Tetragonal CaMgPd6 from first principles

The starting structure is a calculated one from the Alexandria database (agm005771296).

We optimised the atoms and lattice with plane-wave r2SCAN in our DFT code, keeping the symmetry. We then ran the hybrid HSE06 (our DFT code) and all-electron PBEsol+SOC (FLEUR) on the result. For comparison we relaxed it with PBEsol (our DFT code).

Computing times, on virtual CPUs of a shared AMD EPYC server
Method | k-points | One run
r2SCAN (our DFT code) | 9×9×5 | 42 s on 1 CPU
PBEsol (our DFT code) | 9×9×5 | 33 s on 1 CPU
PBEsol+SOC (FLEUR) | 9×9×5 | not given
SCAN (GPAW) | 9×9×5 | not given
HSE06 (our DFT code) | 7×7×4 | 59 s on 4 CPUs
One run is the wall time to compute the 8-atom cell from scratch, at fixed geometry with those k-points, plus any analysis of its bands, orbitals and charges, which differs between methods.

The resistivity is only the part that phonons cause in a perfect, ordered crystal, by the Boltzmann equation with harmonic phonons and no thermal expansion. In tests, half of 74 compounds measured 1.1 to 2 times r2SCAN's value, or 1.2 to 2.1 times PBEsol's, in part from their defects. A quarter measured more, carbides often several times as much, and a few about a third less than was computed. The mean over directions is the inverse of the mean conductivity, and is near a polycrystal's value. HSE06 tends to make a metal's bands too wide and its moments too large, so a GGA is often nearer to measurement. The density of states is a broadened average over interpolated bands, and can be 20% or more from the value at the Fermi level itself.

The crystal is tetragonal (P4/mmm). Its primitive cell in POSCAR format:
CaMgPd6
1.0
4.0215 0 0
0 4.0215 0
0 0 7.9837
Mg Ca Pd
1 1 6
Direct
0 0 0.5
0 0 0
0.5 0.5 0
0.5 0.5 0.5
0 0.5 0.2638
0 0.5 0.7362
0.5 0 0.2638
0.5 0 0.7362

At 0 K, r2SCAN finds no imaginary vibration in a supercell of 144 atoms.

Property | Method and value
Formation energy (eV/atom) | r2SCAN gives −0.494, PBEsol gives −0.457
Volume per atom (Å³) | r2SCAN gives 16.14, PBEsol gives 15.75
Resistivity from phonons at 300 K (mean over directions), in μΩ cm | r2SCAN gives 13.1, PBEsol gives 14.6
Bulk modulus (GPa) | PBEsol gives 133
Density of states at E_F (states/eV per atom) | r2SCAN gives 0.82, HSE06 gives 0.57, PBEsol gives 0.93, PBEsol+SOC gives 0.93
Shear modulus (GPa) | PBEsol gives 43

It has no band gap in r2SCAN, and the states at the Fermi level are mainly Pd d. It has none in HSE06 either.